Relaxed structures: CuInS2

In CuInS2, every In atom was replaced by Sc or Bi. Each began in the structure of CuInS2, and the atoms and the lattice relaxed within its symmetry.

CuInS2 (I-42d), relaxed in r2SCAN (VASP):
{"group": "I-42d", "cell": {"a": 5.521, "c": 11.13}, "sites": [["Cu", "4a", 0, 0, 0], ["In", "4b", 0, 0, 0.5], ["S", "8d", 0.2219, 0.75, 0.125]]}

CuInS2 (I-42d), relaxed in BEEF-vdW (VASP):
{"group": "I-42d", "cell": {"a": 5.617, "c": 11.313}, "sites": [["Cu", "4a", 0, 0, 0], ["In", "4b", 0, 0, 0.5], ["S", "8d", 0.2239, 0.75, 0.125]]}

CuInS2 (I-42d), relaxed in HSE03 (VASP):
{"group": "I-42d", "cell": {"a": 5.558, "c": 11.208}, "sites": [["Cu", "4a", 0, 0, 0], ["In", "4b", 0, 0, 0.5], ["S", "8d", 0.2289, 0.75, 0.125]]}

CuInS2 (I-42d), relaxed in vdW-DF (SIESTA):
{"group": "I-42d", "cell": {"a": 5.717, "c": 11.572}, "sites": [["Cu", "4a", 0, 0, 0], ["In", "4b", 0, 0, 0.5], ["S", "8d", 0.224, 0.75, 0.125]]}

CuScS2 (I-42d), relaxed in r2SCAN (VASP):
{"group": "I-42d", "cell": {"a": 5.431, "c": 11.341}, "sites": [["Cu", "4a", 0, 0, 0], ["S", "8d", 0.2284, 0.75, 0.125], ["Sc", "4b", 0, 0, 0.5]]}

CuScS2 (I-42d), relaxed in PBEsol (VASP):
{"group": "I-42d", "cell": {"a": 5.366, "c": 11.279}, "sites": [["Cu", "4a", 0, 0, 0], ["S", "8d", 0.2259, 0.75, 0.125], ["Sc", "4b", 0, 0, 0.5]]}

CuScS2 (I-42d), relaxed in BEEF-vdW (VASP):
{"group": "I-42d", "cell": {"a": 5.499, "c": 11.459}, "sites": [["Cu", "4a", 0, 0, 0], ["S", "8d", 0.2346, 0.75, 0.125], ["Sc", "4b", 0, 0, 0.5]]}

CuScS2 (I-42d), relaxed in vdW-DF (SIESTA):
{"group": "I-42d", "cell": {"a": 5.559, "c": 11.662}, "sites": [["Cu", "4a", 0, 0, 0], ["S", "8d", 0.2399, 0.75, 0.125], ["Sc", "4b", 0, 0, 0.5]]}

CuBiS2 (I-42d), unstable to distortion according to a learned potential, relaxed in PBEsol (VASP):
{"group": "I-42d", "cell": {"a": 5.82, "c": 11.131}, "sites": [["Bi", "4b", 0, 0, 0.5], ["Cu", "4a", 0, 0, 0], ["S", "8d", 0.1854, 0.75, 0.125]]}

CuBiS2 (I-42d), unstable to distortion according to a learned potential, relaxed in BEEF-vdW (VASP):
{"group": "I-42d", "cell": {"a": 5.905, "c": 11.657}, "sites": [["Bi", "4b", 0, 0, 0.5], ["Cu", "4a", 0, 0, 0], ["S", "8d", 0.1929, 0.75, 0.125]]}

CuBiS2 (I-42d), unstable to distortion according to a learned potential, relaxed in HSE03 (VASP):
{"group": "I-42d", "cell": {"a": 5.794, "c": 11.796}, "sites": [["Bi", "4b", 0, 0, 0.5], ["Cu", "4a", 0, 0, 0], ["S", "8d", 0.1969, 0.75, 0.125]]}

CuBiS2 (I-42d), unstable to distortion according to a learned potential, relaxed in vdW-DF (SIESTA):
{"group": "I-42d", "cell": {"a": 5.994, "c": 12.013}, "sites": [["Bi", "4b", 0, 0, 0.5], ["Cu", "4a", 0, 0, 0], ["S", "8d", 0.1929, 0.75, 0.125]]}

CuBiS2 (I-42d), held on the lattice of CuInS2, relaxed in r2SCAN (VASP):
{"group": "I-42d", "cell": {"a": 5.521, "c": 11.131}, "sites": [["Bi", "4b", 0, 0, 0.5], ["Cu", "4a", 0, 0, 0], ["S", "8d", 0.1798, 0.75, 0.125]]}

CuBiS2 (I-42d), held on the lattice of CuInS2, relaxed in PBEsol (VASP):
{"group": "I-42d", "cell": {"a": 5.484, "c": 11.055}, "sites": [["Bi", "4b", 0, 0, 0.5], ["Cu", "4a", 0, 0, 0], ["S", "8d", 0.1779, 0.75, 0.125]]}

CuBiS2 (I-42d), held on the lattice of CuInS2, relaxed in BEEF-vdW (VASP):
{"group": "I-42d", "cell": {"a": 5.616, "c": 11.313}, "sites": [["Bi", "4b", 0, 0, 0.5], ["Cu", "4a", 0, 0, 0], ["S", "8d", 0.1844, 0.75, 0.125]]}

CuBiS2 (I-42d), held on the lattice of CuInS2, relaxed in vdW-DF (SIESTA):
{"group": "I-42d", "cell": {"a": 5.717, "c": 11.573}, "sites": [["Bi", "4b", 0, 0, 0.5], ["Cu", "4a", 0, 0, 0], ["S", "8d", 0.184, 0.75, 0.125]]}
